Relaxed structures: Mg24B47C

A second C atom was put on B sites at different distances from the first, in C-doped MgB2. All runs used one cell of 72 atoms, in which the atoms and the lattice relaxed.

Mg24B47C (R32), relaxed in r2SCAN:
{"group": "R32", "cell": {"a": 10.606, "c": 21.045}, "sites": [["B", "3a", 0, 0, 0], ["B", "6c", 0, 0, 0.1668], ["B", "6c", 0, 0, 0.3337], ["B", "9d", 0, 0.1666, 0], ["B", "9d", 0, 0.5002, 0], ["B", "9d", 0, 0.6668, 0], ["B", "9e", 0, 0.1593, 0.5], ["B", "9e", 0, 0.4995, 0.5], ["B", "9e", 0, 0.6671, 0.5], ["B", "18f", 0, 0.1667, 0.6664], ["B", "18f", 0.0003, 0.5, 0.6666], ["B", "18f", 0.0011, 0.1686, 0.1668], ["B", "18f", 0.0038, 0.5029, 0.1666], ["C", "3b", 0, 0, 0.5], ["Mg", "18f", 0.0001, 0.8324, 0.5845], ["Mg", "18f", 0.0001, 0.3328, 0.5832], ["Mg", "18f", 0.0002, 0.8335, 0.9163], ["Mg", "18f", 0.0003, 0.8334, 0.7503]]}

Mg24B47C (R32), relaxed in PBEsol:
{"group": "R32", "cell": {"a": 10.588, "c": 20.979}, "sites": [["B", "3a", 0, 0, 0], ["B", "6c", 0, 0, 0.1668], ["B", "6c", 0, 0, 0.3337], ["B", "9d", 0, 0.1666, 0], ["B", "9d", 0, 0.5002, 0], ["B", "9d", 0, 0.6669, 0], ["B", "9e", 0, 0.1589, 0.5], ["B", "9e", 0, 0.4995, 0.5], ["B", "9e", 0, 0.667, 0.5], ["B", "18f", 0, 0.1667, 0.6664], ["B", "18f", 0.0003, 0.5, 0.6666], ["B", "18f", 0.0013, 0.1687, 0.1668], ["B", "18f", 0.0039, 0.5028, 0.1666], ["C", "3b", 0, 0, 0.5], ["Mg", "18f", 0.0001, 0.8323, 0.5845], ["Mg", "18f", 0.0001, 0.3328, 0.5832], ["Mg", "18f", 0.0002, 0.8335, 0.9163], ["Mg", "18f", 0.0003, 0.8335, 0.7503]]}

Mg12B23C (C2/m), close pair, relaxed in r2SCAN:
{"group": "C2/m", "cell": {"a": 15.315, "b": 10.579, "c": 9.305, "beta": 115.5}, "sites": [["B", "4g", 0, 0.0831, 0], ["B", "4g", 0, 0.4169, 0], ["B", "4h", 0, 0.0851, 0.5], ["B", "8j", 0.0792, 0.3409, 0.6586], ["B", "8j", 0.0817, 0.1698, 0.6631], ["B", "8j", 0.0831, 0.3329, 0.1669], ["B", "8j", 0.0833, 0.1666, 0.1662], ["B", "8j", 0.1643, 0.4172, 0.8287], ["B", "8j", 0.1661, 0.4167, 0.3338], ["B", "8j", 0.1666, 0.0832, 0.3331], ["B", "8j", 0.1666, 0.0855, 0.8325], ["B", "8j", 0.249, 0.334, 0.9983], ["B", "8j", 0.2498, 0.3334, 0.5005], ["C", "4h", 0, 0.4216, 0.5], ["Mg", "4i", 0.0007, 0, 0.7496], ["Mg", "4i", 0.0016, 0.5, 0.247], ["Mg", "4i", 0.1661, 0, 0.5839], ["Mg", "4i", 0.1672, 0.5, 0.0827], ["Mg", "4i", 0.1673, 0, 0.0826], ["Mg", "4i", 0.1692, 0.5, 0.5824], ["Mg", "8j", 0.0835, 0.25, 0.916], ["Mg", "8j", 0.0846, 0.2487, 0.4153], ["Mg", "8j", 0.2495, 0.2503, 0.7502]]}

Mg12B23C (C2/m), close pair, relaxed in PBEsol:
{"group": "C2/m", "cell": {"a": 15.273, "b": 10.559, "c": 9.283, "beta": 115.43}, "sites": [["B", "4g", 0, 0.4152, 0], ["B", "4h", 0, 0.0832, 0.5], ["B", "4h", 0, 0.4168, 0.5], ["B", "8j", 0.0789, 0.1588, 0.158], ["B", "8j", 0.0817, 0.3298, 0.1631], ["B", "8j", 0.0832, 0.167, 0.6668], ["B", "8j", 0.0833, 0.3335, 0.6662], ["B", "8j", 0.1643, 0.0828, 0.3288], ["B", "8j", 0.1661, 0.0833, 0.8338], ["B", "8j", 0.1665, 0.4146, 0.3323], ["B", "8j", 0.1666, 0.4167, 0.833], ["B", "8j", 0.249, 0.1661, 0.4982], ["B", "8j", 0.2498, 0.1665, 0.0005], ["C", "4g", 0, 0.0773, 0], ["Mg", "4i", 0.0007, 0.5, 0.2494], ["Mg", "4i", 0.0015, 0, 0.7465], ["Mg", "4i", 0.166, 0.5, 0.0839], ["Mg", "4i", 0.1673, 0, 0.5828], ["Mg", "4i", 0.1673, 0.5, 0.5825], ["Mg", "4i", 0.1695, 0, 0.0826], ["Mg", "8j", 0.0835, 0.2499, 0.4159], ["Mg", "8j", 0.0846, 0.2513, 0.9152], ["Mg", "8j", 0.2494, 0.2497, 0.2501]]}

Mg12B23C (C2), middle pair, relaxed in r2SCAN:
{"group": "C2", "cell": {"a": 15.315, "b": 10.58, "c": 9.305, "beta": 115.52}, "sites": [["B", "2a", 0, 0.0884, 0], ["B", "2a", 0, 0.256, 0], ["B", "2a", 0, 0.5772, 0], ["B", "2a", 0, 0.7462, 0], ["B", "2b", 0, 0.0831, 0.5], ["B", "2b", 0, 0.2501, 0.5], ["B", "2b", 0, 0.5838, 0.5], ["B", "2b", 0, 0.7501, 0.5], ["B", "4c", 0.0827, 0.0011, 0.1652], ["B", "4c", 0.0828, 0.4919, 0.1656], ["B", "4c", 0.0829, 0.3335, 0.6671], ["B", "4c", 0.083, 0.5003, 0.6669], ["B", "4c", 0.0832, 0.8331, 0.6665], ["B", "4c", 0.0833, 0, 0.6665], ["B", "4c", 0.0834, 0.8333, 0.1663], ["B", "4c", 0.1619, 0.2536, 0.324], ["B", "4c", 0.1647, 0.0871, 0.3293], ["B", "4c", 0.1662, 0.2501, 0.8339], ["B", "4c", 0.1664, 0.5807, 0.3328], ["B", "4c", 0.1665, 0.083, 0.8327], ["B", "4c", 0.1669, 0.7501, 0.833], ["B", "4c", 0.1669, 0.5833, 0.8335], ["B", "4c", 0.1672, 0.7479, 0.3338], ["B", "4c", 0.248, 0.335, 0.4965], ["B", "4c", 0.2496, 0.0006, 0.499], ["B", "4c", 0.2498, 0.333, 0.0005], ["B", "4c", 0.2498, 0.5001, 0.0004], ["C", "4c", 0.0808, 0.3349, 0.1616], ["Mg", "4c", 0.0005, 0.6662, 0.2498], ["Mg", "4c", 0.0013, 0.1658, 0.7495], ["Mg", "4c", 0.0827, 0.9162, 0.9171], ["Mg", "4c", 0.0831, 0.4175, 0.4191], ["Mg", "4c", 0.0839, 0.9166, 0.4157], ["Mg", "4c", 0.0857, 0.4176, 0.9144], ["Mg", "4c", 0.1663, 0.6661, 0.0839], ["Mg", "4c", 0.1667, 0.167, 0.582], ["Mg", "4c", 0.1674, 0.1659, 0.0817], ["Mg", "4c", 0.1675, 0.6672, 0.5836], ["Mg", "4c", 0.2483, 0.9173, 0.7495], ["Mg", "4c", 0.2492, 0.9166, 0.2503]]}

Mg12B23C (C2), middle pair, relaxed in PBEsol:
{"group": "C2", "cell": {"a": 15.267, "b": 10.565, "c": 9.279, "beta": 115.45}, "sites": [["B", "2a", 0, 0.0884, 0], ["B", "2a", 0, 0.2563, 0], ["B", "2a", 0, 0.5774, 0], ["B", "2a", 0, 0.7462, 0], ["B", "2b", 0, 0.083, 0.5], ["B", "2b", 0, 0.25, 0.5], ["B", "2b", 0, 0.5838, 0.5], ["B", "2b", 0, 0.7501, 0.5], ["B", "4c", 0.0827, 0.001, 0.1652], ["B", "4c", 0.0828, 0.4917, 0.1655], ["B", "4c", 0.0829, 0.3335, 0.667], ["B", "4c", 0.083, 0.5002, 0.6669], ["B", "4c", 0.0831, 0.8331, 0.6665], ["B", "4c", 0.0832, 0.9999, 0.6665], ["B", "4c", 0.0834, 0.8334, 0.1664], ["B", "4c", 0.1615, 0.2538, 0.3233], ["B", "4c", 0.1647, 0.0869, 0.3295], ["B", "4c", 0.1662, 0.25, 0.8339], ["B", "4c", 0.1663, 0.5805, 0.3326], ["B", "4c", 0.1665, 0.083, 0.8328], ["B", "4c", 0.1668, 0.7501, 0.833], ["B", "4c", 0.1669, 0.5834, 0.8335], ["B", "4c", 0.1673, 0.7478, 0.334], ["B", "4c", 0.2479, 0.3349, 0.4963], ["B", "4c", 0.2496, 0.0008, 0.4988], ["B", "4c", 0.2498, 0.3331, 0.0005], ["B", "4c", 0.2498, 0.5, 0.0003], ["C", "4c", 0.0808, 0.3349, 0.1616], ["Mg", "4c", 0.0006, 0.6662, 0.2498], ["Mg", "4c", 0.0013, 0.1658, 0.7496], ["Mg", "4c", 0.0827, 0.9162, 0.9171], ["Mg", "4c", 0.0831, 0.4176, 0.4192], ["Mg", "4c", 0.0839, 0.9166, 0.4157], ["Mg", "4c", 0.0857, 0.4177, 0.9144], ["Mg", "4c", 0.1663, 0.6661, 0.0839], ["Mg", "4c", 0.1667, 0.167, 0.5819], ["Mg", "4c", 0.1673, 0.1659, 0.0817], ["Mg", "4c", 0.1676, 0.6672, 0.5837], ["Mg", "4c", 0.2482, 0.9174, 0.7494], ["Mg", "4c", 0.2492, 0.9166, 0.2503]]}

Mg12B23C (R32), far pair, relaxed in r2SCAN:
{"group": "R32", "cell": {"a": 10.578, "c": 21.047}, "sites": [["B", "6c", 0, 0, 0.0835], ["B", "6c", 0, 0, 0.2506], ["B", "18f", 0, 0.1596, 0.5831], ["B", "18f", 0.0001, 0.6671, 0.5833], ["B", "18f", 0.0003, 0.4995, 0.5833], ["B", "18f", 0.0011, 0.1686, 0.2504], ["B", "18f", 0.0012, 0.1686, 0.0835], ["B", "18f", 0.0035, 0.5025, 0.25], ["B", "18f", 0.0038, 0.503, 0.0833], ["C", "6c", 0, 0, 0.4175], ["Mg", "9d", 0, 0.3338, 0], ["Mg", "9d", 0, 0.8336, 0], ["Mg", "9e", 0, 0.3323, 0.5], ["Mg", "9e", 0, 0.8313, 0.5], ["Mg", "18f", 0.0003, 0.8324, 0.6681], ["Mg", "18f", 0.0004, 0.8337, 0.8333]]}

Mg12B23C (R32), far pair, relaxed in PBEsol:
{"group": "R32", "cell": {"a": 10.56, "c": 20.986}, "sites": [["B", "6c", 0, 0, 0.2494], ["B", "6c", 0, 0, 0.4165], ["B", "18f", 0, 0.1591, 0.0831], ["B", "18f", 0.0001, 0.6665, 0.75], ["B", "18f", 0.0003, 0.4995, 0.0833], ["B", "18f", 0.0012, 0.1687, 0.7504], ["B", "18f", 0.0013, 0.1686, 0.5835], ["B", "18f", 0.0036, 0.5024, 0.75], ["B", "18f", 0.0038, 0.5029, 0.5833], ["C", "6c", 0, 0, 0.0825], ["Mg", "9d", 0, 0.3321, 0], ["Mg", "9d", 0, 0.831, 0], ["Mg", "9e", 0, 0.3338, 0.5], ["Mg", "9e", 0, 0.8336, 0.5], ["Mg", "18f", 0.0003, 0.8323, 0.1681], ["Mg", "18f", 0.0005, 0.8337, 0.3333]]}
